Monoclinic Mg3Pb5Se2Te6 from first principles

This crystal was derived from Mg3Cd5Se2Te6 (R3m; itself made from CdTe by substitution) by replacing Cd by Pb.

How was it computed?
The DFT code relaxed the cell in LDA, with the DFT code's soft PAW datasets, plane waves to 420 eV, Gaussian smearing of 0.02 eV. That geometry also served for the hybrid PBE0.

Computing times, on virtual CPUs of a shared Intel Xeon (Granite Rapids) server
Method | k-points | One run
LDA | 7×7×1 | 3.6 min on 2 CPUs
r2SCAN+rVV10 | 7×7×1 | 3.7 min on 6 CPUs
PBE0 | 4×4×1 | 8 min on 4 CPUs
One run is the wall time to compute the 16-atom cell from scratch, at fixed geometry with those k-points, plus any analysis of its bands, orbitals and charges, which differs between methods.

An atom moved by 2.9 Å as the cell relaxed, so its bonds may not be those that it was built with. The cell's proportions changed by 79% as it relaxed. The PBE0 k-mesh misses a band edge, which was reached by a step of 0.23 eV along the LDA bands. Spin-orbit coupling is left out of the properties listed below, though the crystal holds Pb and Te.

Where are the atoms?
data_Mg3Pb5Se2Te6
_symmetry_space_group_name_H-M 'Cm'
_symmetry_Int_Tables_number 8
_cell_length_a 7.507
_cell_length_b 4.347
_cell_length_c 31.378
_cell_angle_alpha 90
_cell_angle_beta 94.87
_cell_angle_gamma 90
loop_
_atom_site_label
_atom_site_fract_x
_atom_site_fract_y
_atom_site_fract_z
Mg1 0.1839 0 0.9934
Mg2 0.8907 0 0.1143
Mg3 0.0728 0 0.633
Se1 0.4823 0 0.8395
Se2 0.5084 0 0.966
Pb1 0.6067 0 0.2554
Pb2 0.9843 0 0.3825
Pb3 0.0314 0 0.5164
Pb4 0.7934 0 0.7743
Pb5 0.167 0 0.8875
Te1 0.2129 0 0.0815
Te2 0.9217 0 0.2025
Te3 0.2981 0 0.3264
Te4 0.345 0 0.46
Te5 0.3936 0 0.5964
Te6 0.1079 0 0.721

What does the calculation predict?
Method | Band gap (eV) | Formation energy (eV/atom) | Volume per atom (Å³) | Harmonic-mean electron mass (m_e)
LDA | 0.55 | −0.513 | 31.88 | 0.245
PBE0 | 1.44 | n/a | n/a | n/a

In LDA the gap is indirect; the valence edge is mainly Te p. r2SCAN+rVV10 in a DFT program disagrees on the harmonic-mean electron mass, giving 0.858 m_e. The machine-learned potential PET-OMat-S has no result, as it relaxes the crystal to another structure.